Computed properties of Cs2MgCrH6 (P-3m1)

The starting structure is a calculated one, made by putting other elements into a structure from the Materials Project or the Crystallography Open Database and relaxing it with the learned potential PET-OMat.

We optimised the atoms and lattice with plane-wave HSE06 in our DFT code, keeping the symmetry. We then ran LDA+SOC (VASP) on the result. For comparison we relaxed it with r2SCAN (our DFT code) and the machine-learned potential SevenNet-l3i5.

Computing times, on virtual CPUs of a shared AMD EPYC server
Method | k-points | One run
HSE06 (our DFT code) | 5×5×5 | 33 s on 4 CPUs
r2SCAN (our DFT code) | 5×5×5 | 35 s on 1 CPU
LDA+SOC (VASP) | 5×5×5 | not given
LAK (VASP) | 5×5×5 | not given
SCAN+rVV10 (VASP) | 5×5×5 | not given
r2SCANh (VASP) | 3×3×3 | not given
SevenNet-l3i5 | n/a | under 1 s on 1 CPU
PBEsol+DMFT (w2dynamics) | 6×6×6 | not given
One run is the wall time to compute the 10-atom cell from scratch, at fixed geometry with those k-points, plus any analysis of its bands, orbitals and charges, which differs between methods. Semilocal runs correct the energies, forces and stresses of r2SCANh (VASP) for a coarse k-mesh, and a single run's time leaves them out. DMFT's k-points and times are for primitive cells, which can have fewer atoms, and one run covers its bands and all the iterations of its loop.

Bulk Cs2MgCrH6 was computed with parallel spins. At its relaxed geometry under PBEsol, the lower of two antiparallel starts ends within 15 meV per magnetic atom, so the true order is left open.

The crystal is trigonal, P-3m1 (No. 164), with a = 6.372 Å, c = 5.028 Å. Its sites are H 6i (0.2563, 0.1281, 0.282); Mg 1a (0, 0, 0); Cr 1b (0, 0, 1/2); Cs 2d (1/3, 2/3, 0.266).

At 0 K, PBEsol in our DFT code finds no imaginary vibration at the zone centre.

Property | HSE06 | r2SCAN | LDA+SOC | SevenNet-l3i5
Band gap (eV) | 2.05 | 0.63 | 0.06 | n/a
Formation energy (eV/atom) | −0.240 | −0.269 | n/a | −0.196
Spin moment per atom (μB) | 0.20 | 0.20 | 0.20 | n/a
Volume per atom (Å³) | 17.68 | 17.57 | n/a | 17.94
Bulk modulus (GPa) | 20 | 20 | n/a | 13
Harmonic-mean electron mass (m_e) | n/a | 1.508 | n/a | n/a
Shear modulus (GPa) | 11 | 12 | n/a | 9

Local-orbital LDA in the program SIESTA disagrees on the volume per atom, giving 15.99 Å³. PBEsol in the program GPAW has no result, as it failed a test of convergence. LDA in the program GPAW has no result, as it failed a test of convergence. Dynamical mean-field theory (PBEsol+DMFT in w2dynamics; U = 4.5 eV and J = 0.7 eV on Cr d) describes the paramagnet at 600 K. Such results depend on U and J, and a gap is typically 0.6 eV off. The paramagnet is an insulator, whose states are 88% Cr d just below the gap and 62% just above. It has a gap of about 0.4 eV and unscreened d moments of up to 2.2 μB.